Relaxed structures: Mn4Pt2CuAg

In Mn4Pt2CuAg, every Ag atom was replaced by Li, Zn or Au. Each began in the structure of Mn4Pt2CuAg, and the atoms and the lattice relaxed within its symmetry.

Mn4Pt2CuAg (C222), spin-polarized, relaxed in r2SCAN:
{"group": "C222", "cell": {"a": 5.385, "b": 8.045, "c": 5.392}, "sites": [["Ag", "2d", 0, 0, 0.5], ["Cu", "2b", 0, 0.5, 0], ["Mn", "2a", 0, 0, 0], ["Mn", "2c", 0, 0.5, 0.5], ["Mn", "4k", 0.25, 0.25, 0.7513], ["Pt", "4k", 0.25, 0.25, 0.2392]]}

Mn4Pt2CuAg (C222), spin-polarized, relaxed in HSE06:
{"group": "C222", "cell": {"a": 5.439, "b": 8.284, "c": 5.444}, "sites": [["Ag", "2b", 0, 0.5, 0], ["Cu", "2d", 0, 0, 0.5], ["Mn", "2a", 0, 0, 0], ["Mn", "2c", 0, 0.5, 0.5], ["Mn", "4k", 0.25, 0.25, 0.7497], ["Pt", "4k", 0.25, 0.25, 0.2599]]}

Mn4Pt2LiCu (C222), spin-polarized, relaxed in PBEsol:
{"group": "C222", "cell": {"a": 5.236, "b": 7.492, "c": 5.243}, "sites": [["Cu", "2b", 0, 0.5, 0], ["Li", "2d", 0, 0, 0.5], ["Mn", "2a", 0, 0, 0], ["Mn", "2c", 0, 0.5, 0.5], ["Mn", "4k", 0.25, 0.25, 0.7549], ["Pt", "4k", 0.25, 0.25, 0.2547]]}

Mn4Pt2LiCu (C222), spin-polarized, relaxed in HSE06:
{"group": "C222", "cell": {"a": 5.399, "b": 8.095, "c": 5.4}, "sites": [["Cu", "2b", 0, 0.5, 0], ["Li", "2d", 0, 0, 0.5], ["Mn", "2a", 0, 0, 0], ["Mn", "2c", 0, 0.5, 0.5], ["Mn", "4k", 0.25, 0.25, 0.7559], ["Pt", "4k", 0.25, 0.25, 0.2543]]}

Mn4Pt2ZnCu (C222), spin-polarized, relaxed in PBEsol:
{"group": "C222", "cell": {"a": 5.265, "b": 7.519, "c": 5.271}, "sites": [["Cu", "2d", 0, 0, 0.5], ["Mn", "2a", 0, 0, 0], ["Mn", "2c", 0, 0.5, 0.5], ["Mn", "4k", 0.25, 0.25, 0.7424], ["Pt", "4k", 0.25, 0.25, 0.2476], ["Zn", "2b", 0, 0.5, 0]]}

Mn4Pt2ZnCu (C222), spin-polarized, relaxed in HSE06:
{"group": "C222", "cell": {"a": 5.402, "b": 8.11, "c": 5.412}, "sites": [["Cu", "2d", 0, 0, 0.5], ["Mn", "2a", 0, 0, 0], ["Mn", "2c", 0, 0.5, 0.5], ["Mn", "4k", 0.25, 0.25, 0.7352], ["Pt", "4k", 0.25, 0.25, 0.2385], ["Zn", "2b", 0, 0.5, 0]]}

Mn4Pt2CuAu (C222), spin-polarized, relaxed in PBEsol:
{"group": "C222", "cell": {"a": 5.303, "b": 7.775, "c": 5.319}, "sites": [["Au", "2d", 0, 0, 0.5], ["Cu", "2b", 0, 0.5, 0], ["Mn", "2a", 0, 0, 0], ["Mn", "2c", 0, 0.5, 0.5], ["Mn", "4k", 0.25, 0.25, 0.7493], ["Pt", "4k", 0.25, 0.25, 0.2347]]}

Mn4Pt2CuAu (C222), spin-polarized, relaxed in HSE06:
{"group": "C222", "cell": {"a": 5.418, "b": 8.33, "c": 5.432}, "sites": [["Au", "2d", 0, 0, 0.5], ["Cu", "2b", 0, 0.5, 0], ["Mn", "2a", 0, 0, 0], ["Mn", "2c", 0, 0.5, 0.5], ["Mn", "4k", 0.25, 0.25, 0.746], ["Pt", "4k", 0.25, 0.25, 0.2356]]}
